Relaxed structures: NbN

In NbN, every Nb atom was replaced by Ti, In, Ta or W. Each began in the structure of NbN, and the atoms and the lattice relaxed within its symmetry.

TaN (P63mc), unstable to distortion according to a learned potential, relaxed in r2SCAN:
{"group": "P6_3mc", "cell": {"a": 3.135, "c": 6.086}, "sites": [["N", "2b", "1/3", "2/3", 0.3537], ["Ta", "2b", "1/3", "2/3", 0.0313]]}

WN (P63mc), held on the lattice of NbN, relaxed in r2SCAN:
{"group": "P6_3mc", "cell": {"a": 3.176, "c": 6.011}, "sites": [["N", "2b", "1/3", "2/3", 0.3569], ["W", "2b", "1/3", "2/3", 0.0281]]}

WN (P63mc), held on the lattice of NbN, relaxed in PBEsol:
{"group": "P6_3mc", "cell": {"a": 3.156, "c": 5.972}, "sites": [["N", "2b", "1/3", "2/3", 0.3578], ["W", "2b", "1/3", "2/3", 0.0272]]}
